Relaxed structures: TiNb2Mo3

Films of TiNb2Mo3 were cut with (010) or (110) faces. Each has the bulk's composition, and bare surfaces. Indices refer to the conventional cell of the ordered crystal (Amm2). The in-plane lattice was held at the bulk's, and all atoms relaxed.

The (010) surface of TiNb2Mo3 (Amm2), 11.4 Å film, relaxed in r2SCAN:
30
Lattice="13.4789 0 0 0 3.1823 0 0 0 22.109" pbc="T T F"
Nb 2.255 0 6.45
Nb 6.608 0 6.506
Ti 9.154 1.591 6.454
Mo 11.304 0 6.57
Mo 4.458 1.591 6.567
Mo 13.428 1.591 6.604
Nb 8.986 0 8.718
Ti 2.299 1.591 8.738
Mo 6.696 1.591 8.737
Mo 4.515 0 8.766
Nb 13.447 0 8.777
Mo 11.199 1.591 8.785
Nb 2.257 0 11.054
Nb 6.689 0 11.054
Mo 11.265 0 11.054
Mo 4.469 1.591 11.054
Ti 9.048 1.591 11.054
Mo 13.453 1.591 11.054
Mo 4.515 0 13.343
Nb 13.447 0 13.332
Mo 11.199 1.591 13.324
Nb 8.986 0 13.391
Ti 2.299 1.591 13.371
Mo 6.696 1.591 13.372
Mo 11.304 0 15.539
Mo 4.458 1.591 15.542
Mo 13.428 1.591 15.505
Nb 6.608 0 15.603
Nb 2.255 0 15.659
Ti 9.154 1.591 15.655

The (010) surface of TiNb2Mo3 (Amm2), 11.4 Å film, relaxed in PBEsol:
30
Lattice="13.3908 0 0 0 3.1573 0 0 0 22.109" pbc="T T F"
Nb 2.238 0 6.496
Nb 6.581 0 6.549
Ti 9.072 1.579 6.502
Mo 11.226 0 6.613
Mo 4.424 1.579 6.607
Mo 13.346 1.579 6.634
Nb 8.928 0 8.743
Mo 4.481 0 8.782
Nb 13.365 0 8.797
Ti 2.279 1.579 8.765
Mo 6.658 1.579 8.754
Mo 11.132 1.579 8.801
Nb 2.246 0 11.054
Nb 6.652 0 11.054
Mo 11.186 0 11.054
Mo 4.447 1.579 11.054
Ti 8.981 1.579 11.054
Mo 13.368 1.579 11.054
Mo 4.481 0 13.327
Nb 13.365 0 13.312
Ti 2.279 1.579 13.344
Mo 11.132 1.579 13.308
Nb 8.928 0 13.366
Mo 6.658 1.579 13.355
Mo 11.226 0 15.496
Mo 4.424 1.579 15.502
Mo 13.346 1.579 15.475
Nb 2.238 0 15.613
Nb 6.581 0 15.56
Ti 9.072 1.579 15.607

The (110) surface of TiNb2Mo3 (Amm2), 7.8 Å film, relaxed in r2SCAN:
36
Lattice="13.4789 0 0 0 5.5954 0 0 0 19.487" pbc="T T F"
Ti 2.428 0.767 6.562
Mo 6.549 0.888 6.634
Nb 6.559 3.517 6.605
Nb 2.25 3.602 6.582
Mo 11.285 0.779 6.687
Mo 11.355 3.635 6.697
Nb 8.963 1.845 7.694
Ti 9.042 4.636 7.695
Nb 0.017 1.774 7.757
Mo 4.509 1.781 7.847
Mo 4.396 4.527 7.819
Mo 0.05 4.56 7.796
Mo 11.217 2.776 9.022
Nb 6.692 5.533 9.015
Mo 11.273 5.569 9.028
Ti 2.28 2.664 9.111
Mo 6.708 2.731 9.074
Nb 2.258 5.46 9.125
Mo 13.447 0.828 10.413
Ti 9.02 0.895 10.376
Nb 8.997 3.694 10.362
Mo 4.477 0.783 10.465
Mo 4.533 3.585 10.459
Nb 13.431 3.621 10.471
Mo 11.249 1.778 11.64
Nb 6.756 1.785 11.73
Mo 6.79 4.594 11.691
Mo 11.136 4.627 11.668
Nb 2.223 1.713 11.793
Ti 2.303 4.518 11.792
Mo 4.546 2.78 12.799
Mo 4.615 5.52 12.789
Nb 13.298 0.042 12.881
Mo 13.289 2.671 12.853
Ti 9.168 2.792 12.925
Nb 8.989 5.552 12.905

The (110) surface of TiNb2Mo3 (Amm2), 7.8 Å film, relaxed in PBEsol:
36
Lattice="13.3908 0 0 0 5.5418 0 0 0 19.487" pbc="T T F"
Ti 2.395 0.766 6.602
Nb 6.529 3.494 6.628
Nb 2.248 3.568 6.615
Mo 11.201 0.785 6.706
Mo 6.534 0.851 6.664
Mo 11.264 3.614 6.718
Nb 8.908 1.811 7.713
Ti 8.971 4.575 7.716
Nb 0.008 1.764 7.773
Mo 0.044 4.526 7.805
Mo 4.381 4.488 7.832
Mo 4.48 1.76 7.854
Mo 11.144 2.746 9.039
Nb 6.653 5.468 9.036
Mo 11.194 5.513 9.045
Ti 2.264 2.643 9.116
Mo 6.665 2.696 9.085
Nb 2.242 5.414 9.133
Mo 4.449 0.779 10.448
Mo 13.36 0.829 10.402
Ti 8.96 0.882 10.371
Mo 4.498 3.553 10.442
Nb 8.937 3.653 10.354
Nb 13.349 3.598 10.451
Mo 11.175 1.765 11.633
Nb 6.704 1.76 11.714
Mo 6.739 4.541 11.682
Mo 11.077 4.578 11.655
Nb 2.213 1.714 11.774
Ti 2.276 4.492 11.771
Mo 4.506 2.739 12.781
Mo 13.229 2.674 12.823
Mo 4.568 5.452 12.769
Nb 13.224 0.031 12.859
Ti 9.091 2.759 12.885
Nb 8.944 5.498 12.872
